Computed properties of CdHgZn4Se6 (P3m1)

CdHgZn4Se6 was built from CdHgZn4Te6 (P3m1; itself made from ZnTe by substitution) by replacing Te by Se.

We optimised the atoms and lattice with plane-wave r2SCAN in VASP, keeping the symmetry. We then ran G0W0@r2SCAN (VASP) on the result.

Computing times, on virtual CPUs of a shared Intel Xeon server
Method | k-points | One run
r2SCAN (VASP) | 8×8×2 | not given
r2SCAN (GPAW) | 8×8×2 | 17 min on 8 CPUs
LAK (VASP) | 8×8×2 | not given
B1WC (VASP) | 4×4×1 | not given
HSE06 (VASP) | 4×4×1 | not given
G0W0@r2SCAN (VASP) | 4×4×1 | not given
evGW0@r2SCAN (VASP) | 4×4×1 | not given
One run is the wall time to compute the 12-atom cell from scratch, at fixed geometry with those k-points, plus any analysis of its bands, orbitals and charges, which differs between methods. Semilocal runs correct the energies, forces and stresses of HSE06 (VASP) for a coarse k-mesh, and a single run's time leaves them out.

The G0W0@r2SCAN gap is rough, as its basis and k-mesh aren't fully converged. Spin-orbit coupling is left out of the properties listed below, though the crystal holds Hg.

data_CdHgZn4Se6
_symmetry_space_group_name_H-M 'P3m1'
_symmetry_Int_Tables_number 156
_cell_length_a 4.104
_cell_length_b 4.104
_cell_length_c 20.452
_cell_angle_alpha 90
_cell_angle_beta 90
_cell_angle_gamma 120
loop_
_atom_site_label
_atom_site_fract_x
_atom_site_fract_y
_atom_site_fract_z
Zn1 0.3333 0.6667 0.0121
Zn2 0.6667 0.3333 0.1703
Zn3 0.3333 0.6667 0.3291
Zn4 0.6667 0.3333 0.4871
Cd1 0.6667 0.3333 0.8444
Se1 0.3333 0.6667 0.1322
Se2 0.6667 0.3333 0.2906
Se3 0.3333 0.6667 0.4493
Se4 0.6667 0.3333 0.6069
Se5 0.3333 0.6667 0.7914
Se6 0.6667 0.3333 0.9739
Hg1 0.3333 0.6667 0.6627

At 0 K, the machine-learned potential MACE-MPA-0+D3(BJ) finds a vibration that is very soft or unstable.

Method | Band gap (eV) | Formation energy (eV/atom) | Volume per atom (Å³) | Harmonic-mean electron mass (m_e)
r2SCAN | 0.65 | −0.698 | 24.86 | 0.091
G0W0@r2SCAN | 1.15 | n/a | n/a | n/a

In r2SCAN the gap is direct; the valence edge is mainly Se p; the conduction edge is mainly Se s and Zn s. The self-consistent evGW0@r2SCAN in the program VASP gives a band gap of 1.23 eV. LDA in the program GPAW disagrees on the band gap, giving 0.04 eV. Local-orbital WC in the program GPAW disagrees on the band gap, giving 0.09 eV.